Relaxed structures from a DFT study of interstitial W in InN (P63mc)

They can include metastable forms and reference structures, such as a clean host or a free molecule. Learned potentials proposed many of the starting structures, and made any amorphous part.

A periodic cell (In36N36W, charge +5, atomic moments summing to 0.7 μB), relaxed in r2SCAN:
73
Lattice="10.6423 0 0 5.3212 9.2165 0 0 0 11.4437" pbc="T T T"
In 3.266 1.997 0.347
In 7.365 1.992 0.321
N 8.864 5.04 2.038
N 12.406 5.045 2.039
N 10.638 1.985 2.066
N 5.32 5.086 2.091
N 7.085 8.109 2.08
N 14.198 8.11 2.082
N 10.64 8.069 2.178
In 5.323 0.94 2.422
N 3.478 2.017 2.534
N 7.164 2.013 2.503
In 8.827 7.074 2.747
In 12.453 7.078 2.746
In 10.635 4.022 2.753
In 3.541 4.191 2.819
In 7.09 4.173 2.821
In 5.32 7.117 2.811
In 1.63 0.866 2.85
In 8.997 0.869 2.85
N 10.641 4.023 4.925
N 8.813 7.11 4.928
N 12.478 7.106 4.928
N 1.709 0.927 5.014
N 8.943 0.924 5.016
N 3.553 4.143 5
N 7.084 4.14 5
N 5.327 7.135 4.974
In 3.43 2.075 5.109
In 7.231 2.077 5.16
N 5.322 0.992 5.435
In 10.646 7.952 5.392
In 8.914 5.078 5.628
In 12.369 5.076 5.63
In 10.649 2.023 5.73
In 5.32 5.127 5.69
In 7.083 8.123 5.704
In 14.211 8.118 5.701
W 5.332 0.947 7.368
N 8.933 5.132 7.794
N 12.339 5.136 7.793
N 10.639 8.344 7.799
N 6.86 1.89 7.935
N 10.648 1.997 7.89
N 5.315 5.083 7.857
N 7.112 8.175 7.858
N 14.176 8.168 7.855
N 3.823 1.878 7.986
In 3.456 4.201 8.423
In 7.173 4.185 8.415
In 10.638 4.046 8.542
In 5.323 7.159 8.532
In 8.854 7.161 8.533
In 12.429 7.164 8.533
In 1.789 0.971 8.57
In 8.862 0.965 8.561
In 5.3 2.419 9.823
N 3.648 3.877 10.641
N 6.979 3.872 10.621
N 8.859 0.949 10.71
N 1.78 0.955 10.721
N 10.637 4.023 10.685
N 5.321 7.118 10.674
N 8.876 7.101 10.671
N 12.407 7.106 10.67
In 8.865 5.045 11.331
In 12.41 5.05 11.332
N 5.313 1.065 11.439
In 10.638 1.98 11.353
In 5.322 5.129 11.404
In 7.094 8.113 11.375
In 10.641 8.092 11.402
In 14.194 8.112 11.375

A periodic cell (In36N36W, charge +6), relaxed in HSE06:
73
Lattice="10.6423 0 0 5.3212 9.2165 0 0 0 11.4437" pbc="T T T"
In 5.362 5.107 0.013
W 10.683 4.033 1.717
N 3.567 2.036 2.141
N 7.143 2.037 2.141
N 10.671 2.221 2.125
N 7.065 8.214 2.094
N 10.675 8.16 2.14
N 14.287 8.215 2.093
N 5.359 5.078 2.177
N 9.187 4.957 2.339
N 12.186 4.972 2.324
In 8.822 7.295 2.722
In 12.53 7.288 2.715
In 1.831 1.03 2.829
In 5.355 1.026 2.82
In 8.878 1.031 2.83
In 5.354 7.128 2.83
In 3.586 4.039 2.871
In 7.128 4.037 2.876
In 10.678 5.542 4.143
N 9.021 6.968 4.931
N 12.334 6.968 4.923
N 1.809 0.977 4.965
N 5.359 0.986 4.962
N 8.908 0.976 4.965
N 3.594 4.032 5.017
N 7.124 4.036 5.022
N 5.357 7.112 4.972
In 7.112 8.149 5.637
In 14.244 8.148 5.637
In 3.596 1.98 5.682
In 7.122 1.98 5.681
In 10.679 1.959 5.683
N 10.679 4.153 5.713
In 5.357 5.076 5.666
In 10.681 8.229 5.712
In 8.622 5.075 6.045
In 12.739 5.075 6.04
N 3.592 1.978 7.83
N 7.117 1.979 7.828
N 5.353 5.074 7.819
N 7.122 8.135 7.782
N 14.225 8.134 7.781
N 10.674 8.173 7.836
N 10.676 1.941 7.898
In 10.679 4.029 8.083
N 8.838 5.101 8.218
N 12.516 5.1 8.208
In 1.842 0.954 8.488
In 8.867 0.954 8.487
In 5.352 7.109 8.506
In 8.895 7.265 8.545
In 12.451 7.26 8.544
In 5.355 0.987 8.559
In 3.708 3.959 8.581
In 6.998 3.959 8.579
N 1.857 0.982 10.673
N 5.361 1.003 10.721
N 8.864 0.986 10.671
N 3.645 4.022 10.744
N 7.078 4.024 10.74
N 5.359 7.118 10.679
N 8.909 7.218 10.725
N 12.448 7.218 10.724
In 8.801 5.155 10.835
In 12.567 5.158 10.853
In 10.682 1.855 11.124
N 10.68 4.099 11.238
In 3.601 1.997 11.428
In 7.121 2 11.428
In 7.091 8.166 11.369
In 10.679 8.204 11.41
In 14.267 8.168 11.366

A periodic cell (In36N36W, charge +5, net moment 1 μB), relaxed in HSE06:
73
Lattice="10.6423 0 0 5.3212 9.2165 0 0 0 11.4437" pbc="T T T"
In 7.178 2.319 0.294
In 10.449 7.976 0.317
N 10.579 2.083 2.045
N 12.351 5.144 2.045
N 8.816 5.143 2.082
N 5.256 5.169 2.093
N 7.017 8.221 2.087
N 14.157 8.209 2.097
N 3.442 2.105 2.161
In 5.251 1.068 2.371
N 7.095 2.124 2.461
N 10.578 8.153 2.491
In 1.68 1.033 2.75
In 8.927 0.99 2.806
In 10.578 4.125 2.77
In 3.491 4.165 2.751
In 7.027 4.273 2.846
In 8.668 7.125 2.841
In 12.482 7.117 2.803
In 5.274 7.194 2.818
N 1.698 1.015 4.931
N 10.585 4.13 4.944
N 3.518 4.172 4.933
N 8.891 1.004 4.982
N 7.048 4.198 5.008
N 5.293 7.189 4.977
N 8.762 7.164 5.001
N 12.446 7.157 4.98
In 10.605 8.092 5.098
In 7.175 2.143 5.165
In 3.35 2.166 5.399
N 5.299 1.034 5.482
In 10.623 2.103 5.63
In 12.358 5.113 5.632
In 8.847 5.142 5.721
In 5.269 5.172 5.691
In 7.032 8.217 5.691
In 14.187 8.194 5.667
W 5.258 1.069 7.405
N 3.679 1.968 7.809
N 10.675 2.094 7.8
N 5.291 5.12 7.846
N 12.39 5.059 7.799
N 7.084 8.216 7.847
N 14.161 8.204 7.835
N 8.826 5.153 7.883
N 6.824 1.917 7.981
N 10.626 8.53 8.028
In 8.991 1.03 8.422
In 12.482 7.043 8.431
In 1.752 1.007 8.535
In 3.551 4.12 8.537
In 10.595 4.119 8.537
In 5.313 7.173 8.525
In 7.035 4.139 8.573
In 8.806 7.205 8.583
In 6.538 0.299 9.838
N 8.621 1.029 10.623
N 12.284 7.368 10.64
N 1.72 1.059 10.67
N 3.493 4.122 10.671
N 7.03 4.143 10.72
N 10.581 4.128 10.678
N 5.271 7.197 10.668
N 8.8 7.198 10.73
In 10.592 2.09 11.341
In 12.355 5.137 11.341
N 5.354 0.997 11.422
In 3.46 2.097 11.392
In 8.818 5.146 11.371
In 5.253 5.173 11.387
In 7.016 8.227 11.383
In 14.201 8.187 11.415

A periodic cell (In36N36W, charge +4), relaxed in HSE06:
73
Lattice="10.6423 0 0 5.3212 9.2165 0 0 0 11.4437" pbc="T T T"
In 10.636 8.115 0.04
N 5.317 1.061 0.183
In 3.246 2.005 0.309
In 7.389 2 0.314
N 10.63 2.008 2.059
N 5.31 5.068 2.095
N 8.858 5.07 2.058
N 12.402 5.071 2.063
N 7.07 8.132 2.09
N 14.194 8.129 2.091
N 10.632 8.099 2.269
N 3.436 2.041 2.438
N 7.185 2.038 2.438
In 5.31 1.005 2.455
In 10.629 4.044 2.769
In 3.523 4.157 2.839
In 7.095 4.156 2.838
In 5.311 7.111 2.803
In 8.811 7.096 2.776
In 12.452 7.095 2.778
In 1.644 0.908 2.856
In 8.978 0.904 2.856
N 1.682 0.947 4.989
N 8.956 0.943 4.988
N 10.637 4.069 4.95
N 3.522 4.159 4.996
N 7.111 4.161 4.995
N 5.317 7.131 4.97
N 8.832 7.158 4.963
N 12.442 7.154 4.967
In 10.637 8.125 5.308
In 3.374 2.103 5.361
In 7.265 2.104 5.357
N 5.319 1.076 5.455
In 10.639 2.047 5.707
In 5.316 5.114 5.675
In 8.908 5.13 5.658
In 12.368 5.126 5.661
In 7.063 8.146 5.69
In 14.212 8.144 5.69
W 5.314 1.063 7.48
N 3.578 1.923 7.631
N 7.053 1.934 7.625
N 5.311 5.062 7.841
N 8.901 5.149 7.833
N 12.367 5.144 7.833
N 10.634 2.024 7.871
N 7.082 8.155 7.852
N 14.183 8.154 7.852
N 10.629 8.502 7.928
In 3.486 4.104 8.421
In 7.139 4.102 8.411
In 1.762 0.969 8.518
In 8.861 0.97 8.515
In 10.633 4.072 8.541
In 5.311 7.118 8.536
In 8.832 7.184 8.558
In 12.435 7.18 8.558
In 5.321 2.239 9.885
N 3.595 3.896 10.646
N 7.028 3.887 10.636
N 1.765 0.954 10.682
N 8.866 0.951 10.68
N 10.635 4.043 10.687
N 5.316 7.089 10.685
N 8.883 7.131 10.697
N 12.388 7.131 10.698
In 10.637 1.994 11.345
In 8.864 5.066 11.348
In 5.315 5.08 11.396
In 12.407 5.068 11.351
In 7.075 8.121 11.382
In 14.199 8.119 11.382

A periodic cell (In36N36W, charge +3, net moment 1 μB), relaxed in HSE06:
73
Lattice="10.6423 0 0 5.3212 9.2165 0 0 0 11.4437" pbc="T T T"
In 3.48 1.992 0.086
W 0.623 0.345 1.519
N 10.586 2.108 1.914
N 7.134 8.089 1.919
N 14.924 8.6 1.924
N 7.114 2.053 2.117
N 5.35 5.106 2.118
N 8.9 5.12 2.137
N 12.46 5.099 2.144
N 10.664 8.213 2.142
N 3.677 2.104 2.24
In 7.121 4.093 2.823
In 10.659 4.104 2.823
In 8.901 7.151 2.823
In 5.41 1.027 2.893
In 8.803 1.149 2.942
In 3.61 4.141 2.895
In 5.415 7.021 2.941
In 12.228 7.04 2.907
In 2.178 1.231 3.384
N 5.339 1.029 5.044
N 8.9 1.045 5.05
N 3.576 4.082 5.045
N 7.116 4.09 4.973
N 10.684 4.075 4.981
N 5.37 7.156 5.05
N 8.887 7.189 4.981
N 12.445 7.166 4.99
N 1.859 1.054 5.401
In 8.885 5.112 5.64
In 7.098 2.072 5.724
In 5.358 5.083 5.724
In 12.458 5.107 5.716
In 10.667 8.209 5.717
In 14.214 8.189 5.676
In 10.635 2.086 5.801
In 7.138 8.138 5.8
In 3.693 2.114 5.914
N 8.852 5.092 7.794
N 14.18 8.168 7.818
N 7.036 2.048 7.863
N 5.309 5.042 7.864
N 12.446 5.12 7.865
N 10.672 8.19 7.866
N 3.534 2.022 8.045
N 10.614 2.054 7.984
N 7.101 8.136 7.983
In 1.739 0.985 8.456
In 8.784 0.99 8.461
In 10.645 4.167 8.484
In 5.265 7.083 8.462
In 8.946 7.107 8.484
In 5.322 0.99 8.63
In 3.536 4.086 8.631
In 7.101 4.081 8.56
In 12.426 7.155 8.551
N 8.736 1.006 10.606
N 10.653 4.215 10.646
N 5.253 7.038 10.608
N 8.99 7.093 10.647
N 7.095 4.08 10.73
N 12.446 7.169 10.746
N 5.231 1.004 10.788
N 3.499 4.002 10.789
In 10.393 2.22 11.05
In 7.133 7.864 11.056
N 1.532 0.865 11.231
In 14.224 8.196 11.265
In 7.022 2.035 11.396
In 5.286 5.038 11.397
In 8.86 5.098 11.42
In 12.44 5.128 11.417
In 10.675 8.183 11.415

A periodic cell (In36N36W, charge +6), relaxed in DD-RSH-CAM:
73
Lattice="10.6423 0 0 5.3212 9.2165 0 0 0 11.4437" pbc="T T T"
In 5.362 5.107 0.014
W 10.683 4.034 1.715
N 3.568 2.034 2.141
N 7.142 2.036 2.14
N 10.671 2.226 2.121
N 7.063 8.216 2.094
N 10.675 8.16 2.14
N 14.288 8.216 2.092
N 5.359 5.078 2.179
N 9.19 4.955 2.337
N 12.182 4.97 2.322
In 8.822 7.292 2.718
In 12.53 7.286 2.711
In 1.83 1.033 2.829
In 5.355 1.025 2.82
In 8.879 1.033 2.829
In 5.354 7.128 2.831
In 3.584 4.038 2.87
In 7.131 4.036 2.876
In 10.678 5.54 4.143
N 9.021 6.966 4.929
N 12.334 6.966 4.92
N 1.808 0.98 4.965
N 5.359 0.987 4.962
N 8.909 0.978 4.965
N 3.593 4.033 5.017
N 7.125 4.037 5.022
N 5.357 7.113 4.973
In 7.114 8.149 5.634
In 14.242 8.148 5.634
In 3.596 1.981 5.68
In 7.122 1.982 5.68
In 10.679 1.963 5.685
N 10.679 4.159 5.724
In 5.357 5.075 5.662
In 10.681 8.227 5.709
In 8.623 5.077 6.049
In 12.738 5.076 6.044
N 3.592 1.978 7.83
N 7.117 1.979 7.827
N 5.352 5.073 7.817
N 7.122 8.134 7.78
N 14.224 8.133 7.779
N 10.674 8.172 7.835
N 10.676 1.94 7.901
In 10.679 4.029 8.085
N 8.837 5.101 8.227
N 12.516 5.1 8.218
In 1.842 0.953 8.486
In 8.866 0.954 8.486
In 5.351 7.109 8.503
In 8.895 7.265 8.547
In 12.45 7.26 8.546
In 5.355 0.986 8.557
In 3.709 3.958 8.583
In 6.998 3.959 8.58
N 1.859 0.981 10.671
N 5.362 1.004 10.72
N 8.864 0.985 10.668
N 3.647 4.021 10.745
N 7.076 4.024 10.741
N 5.359 7.117 10.677
N 8.909 7.22 10.727
N 12.449 7.22 10.725
In 8.801 5.155 10.835
In 12.567 5.157 10.853
In 10.682 1.856 11.122
N 10.68 4.099 11.241
In 3.601 1.996 11.428
In 7.121 1.999 11.427
In 7.091 8.166 11.368
In 10.679 8.204 11.41
In 14.268 8.169 11.365

A periodic cell (In36N36W, charge +5, net moment 1 μB), relaxed in DD-RSH-CAM:
73
Lattice="10.6423 0 0 5.3212 9.2165 0 0 0 11.4437" pbc="T T T"
In 7.177 2.319 0.3
In 10.45 7.977 0.322
N 10.577 2.082 2.043
N 12.35 5.145 2.042
N 8.814 5.144 2.08
N 5.256 5.169 2.093
N 7.017 8.221 2.087
N 14.156 8.209 2.095
N 3.441 2.106 2.164
In 5.251 1.067 2.373
N 7.095 2.124 2.471
N 10.578 8.151 2.5
In 1.679 1.033 2.748
In 3.49 4.166 2.749
In 8.927 0.989 2.808
In 10.577 4.126 2.766
In 7.027 4.274 2.848
In 8.668 7.125 2.843
In 12.483 7.117 2.806
In 5.273 7.194 2.816
N 1.698 1.015 4.928
N 10.584 4.13 4.941
N 3.519 4.173 4.93
N 8.894 1.004 4.984
N 7.049 4.2 5.01
N 5.294 7.19 4.977
N 8.761 7.163 5.002
N 12.448 7.155 4.982
In 10.605 8.091 5.096
In 7.176 2.143 5.162
In 3.353 2.164 5.397
N 5.301 1.033 5.488
In 10.625 2.104 5.629
In 12.359 5.111 5.631
In 8.847 5.142 5.722
In 5.269 5.172 5.69
In 7.032 8.217 5.69
In 14.187 8.194 5.667
W 5.26 1.068 7.405
N 3.684 1.965 7.807
N 10.678 2.094 7.799
N 5.29 5.122 7.846
N 12.391 5.056 7.799
N 7.082 8.216 7.847
N 14.159 8.206 7.836
N 8.826 5.152 7.885
N 6.821 1.913 7.984
N 10.628 8.534 8.032
In 8.99 1.032 8.417
In 12.48 7.042 8.425
In 1.755 1.007 8.535
In 3.552 4.117 8.536
In 10.595 4.119 8.537
In 5.312 7.174 8.525
In 7.032 4.138 8.573
In 8.806 7.207 8.583
In 6.537 0.3 9.838
N 8.614 1.029 10.617
N 12.282 7.374 10.634
N 1.721 1.059 10.67
N 3.494 4.121 10.673
N 7.03 4.142 10.721
N 10.581 4.128 10.678
N 5.271 7.197 10.668
N 8.801 7.199 10.731
In 10.59 2.089 11.338
In 12.355 5.139 11.338
N 5.358 0.995 11.431
In 3.462 2.096 11.395
In 8.816 5.148 11.368
In 5.253 5.173 11.386
In 7.017 8.227 11.383
In 14.2 8.188 11.412

A periodic cell (In36N36W, charge +4), relaxed in DD-RSH-CAM:
73
Lattice="10.6423 0 0 5.3212 9.2165 0 0 0 11.4437" pbc="T T T"
In 10.636 8.119 0.039
N 5.317 1.066 0.181
In 3.245 2.005 0.316
In 7.389 1.999 0.319
N 10.63 2.007 2.06
N 5.31 5.068 2.097
N 8.857 5.069 2.058
N 12.403 5.069 2.063
N 7.069 8.133 2.088
N 14.194 8.13 2.09
N 10.632 8.099 2.269
N 3.435 2.041 2.447
N 7.185 2.038 2.446
In 5.31 1.006 2.453
In 10.629 4.044 2.767
In 3.523 4.157 2.842
In 7.095 4.155 2.841
In 5.311 7.112 2.801
In 8.81 7.096 2.772
In 12.453 7.095 2.774
In 1.643 0.908 2.859
In 8.978 0.904 2.859
N 1.682 0.948 4.992
N 8.957 0.943 4.99
N 10.637 4.067 4.951
N 3.523 4.159 4.998
N 7.111 4.16 4.997
N 5.318 7.132 4.968
N 12.446 7.15 4.962
N 8.827 7.153 4.958
In 10.637 8.112 5.3
In 3.375 2.102 5.361
In 7.264 2.102 5.356
N 5.318 1.066 5.462
In 10.638 2.046 5.708
In 5.316 5.116 5.672
In 8.907 5.128 5.656
In 12.368 5.125 5.66
In 7.064 8.146 5.687
In 14.211 8.144 5.688
W 5.316 1.058 7.468
N 3.595 1.919 7.641
N 7.038 1.931 7.634
N 5.312 5.068 7.838
N 8.901 5.148 7.832
N 12.367 5.144 7.834
N 10.633 2.023 7.873
N 7.083 8.155 7.85
N 14.182 8.153 7.85
N 10.63 8.505 7.916
In 3.49 4.111 8.42
In 7.136 4.109 8.409
In 1.764 0.967 8.518
In 8.859 0.968 8.516
In 10.633 4.072 8.543
In 5.311 7.122 8.535
In 8.833 7.186 8.557
In 12.435 7.181 8.557
In 5.321 2.253 9.89
N 3.598 3.894 10.645
N 7.025 3.883 10.634
N 1.765 0.955 10.683
N 8.865 0.952 10.681
N 10.635 4.043 10.688
N 5.316 7.092 10.684
N 8.884 7.132 10.697
N 12.387 7.133 10.698
In 10.636 1.994 11.344
In 8.863 5.066 11.346
In 12.408 5.068 11.35
In 5.316 5.083 11.397
In 7.075 8.122 11.381
In 14.198 8.12 11.381

A periodic cell (In36N36W, charge +3, net moment 1 μB), relaxed in DD-RSH-CAM:
73
Lattice="10.6423 0 0 5.3212 9.2165 0 0 0 11.4437" pbc="T T T"
In 3.481 1.992 0.085
W 0.63 0.349 1.52
N 10.594 2.107 1.921
N 7.137 8.095 1.925
N 14.935 8.606 1.916
N 7.113 2.053 2.115
N 5.349 5.105 2.117
N 8.9 5.12 2.138
N 12.46 5.098 2.144
N 10.663 8.214 2.142
N 3.677 2.104 2.237
In 7.121 4.093 2.821
In 10.659 4.101 2.821
In 8.898 7.153 2.821
In 5.409 1.028 2.89
In 8.804 1.149 2.939
In 3.609 4.141 2.892
In 5.415 7.022 2.938
In 12.214 7.032 2.913
In 2.187 1.237 3.403
N 5.338 1.028 5.041
N 3.574 4.082 5.043
N 7.114 4.089 4.971
N 10.683 4.075 4.981
N 8.886 7.189 4.98
N 12.443 7.165 4.993
N 8.897 1.043 5.051
N 5.367 7.154 5.051
N 1.857 1.053 5.423
In 8.884 5.112 5.636
In 7.096 2.071 5.723
In 5.356 5.082 5.723
In 12.458 5.105 5.716
In 10.665 8.21 5.717
In 14.213 8.188 5.677
In 10.629 2.087 5.8
In 7.136 8.133 5.799
In 3.697 2.116 5.915
N 8.851 5.092 7.791
N 14.179 8.167 7.819
N 7.034 2.048 7.864
N 5.308 5.039 7.864
N 12.445 5.12 7.865
N 10.673 8.19 7.866
N 3.537 2.024 8.046
N 10.609 2.057 7.983
N 7.101 8.13 7.983
In 1.738 0.984 8.424
In 8.783 0.989 8.461
In 10.644 4.167 8.484
In 5.264 7.083 8.463
In 8.946 7.107 8.485
In 5.322 0.989 8.632
In 3.534 4.087 8.632
In 7.101 4.081 8.558
In 12.427 7.156 8.551
N 8.735 1.007 10.605
N 10.654 4.219 10.645
N 5.254 7.036 10.607
N 8.994 7.092 10.646
N 7.096 4.081 10.73
N 12.448 7.17 10.746
N 5.231 1.003 10.789
N 3.499 4.002 10.79
In 10.394 2.222 11.052
In 7.136 7.863 11.058
N 1.529 0.863 11.247
In 14.227 8.198 11.265
In 7.022 2.036 11.394
In 5.287 5.038 11.396
In 8.861 5.099 11.42
In 12.441 5.13 11.417
In 10.678 8.183 11.415

A periodic cell (In36N36W, charge +6), relaxed in HSE06:
73
Lattice="10.6423 0 0 5.3212 9.2165 0 0 0 11.4437" pbc="T T T"
In 7.219 2.351 0.317
In 10.481 8 0.323
N 10.609 2.106 2.061
N 5.284 5.194 2.11
N 8.846 5.168 2.099
N 12.381 5.17 2.06
N 7.047 8.243 2.104
N 14.188 8.229 2.111
N 3.474 2.13 2.172
In 5.284 1.086 2.359
N 7.127 2.149 2.486
N 10.609 8.171 2.495
In 8.962 1.008 2.82
In 1.715 1.056 2.763
In 3.522 4.188 2.766
In 10.608 4.151 2.784
In 12.513 7.143 2.821
In 5.305 7.218 2.838
In 7.056 4.305 2.863
In 8.701 7.152 2.86
N 1.737 1.037 4.945
N 8.926 1.026 5
N 3.554 4.193 4.95
N 7.08 4.221 5.027
N 10.617 4.153 4.955
N 5.323 7.214 4.999
N 8.799 7.189 5.022
N 12.478 7.178 5.001
In 7.204 2.163 5.141
In 10.639 8.117 5.121
In 3.394 2.183 5.407
N 5.343 1.058 5.526
In 10.659 2.127 5.64
In 12.39 5.13 5.644
In 5.302 5.196 5.707
In 8.88 5.163 5.737
In 7.065 8.24 5.705
In 14.215 8.218 5.686
W 5.297 1.088 7.454
N 3.71 1.985 7.84
N 10.713 2.119 7.811
N 12.419 5.077 7.812
N 5.32 5.143 7.863
N 8.854 5.171 7.899
N 7.109 8.236 7.861
N 14.177 8.233 7.86
N 6.862 1.928 8.049
N 10.658 8.544 8.067
In 9.036 1.059 8.434
In 12.505 7.058 8.441
In 1.787 1.029 8.548
In 5.34 7.196 8.541
In 3.581 4.139 8.551
In 10.624 4.143 8.552
In 7.064 4.162 8.597
In 8.831 7.225 8.599
In 6.587 0.337 9.862
N 8.655 1.054 10.635
N 12.318 7.405 10.643
N 1.749 1.083 10.683
N 3.522 4.155 10.687
N 7.064 4.172 10.743
N 10.61 4.157 10.695
N 5.304 7.222 10.683
N 8.83 7.225 10.744
N 5.385 1.03 11.442
In 3.487 2.127 11.401
In 10.63 2.119 11.361
In 5.284 5.2 11.405
In 8.848 5.177 11.39
In 12.386 5.16 11.359
In 14.238 8.211 11.432
In 7.047 8.252 11.401
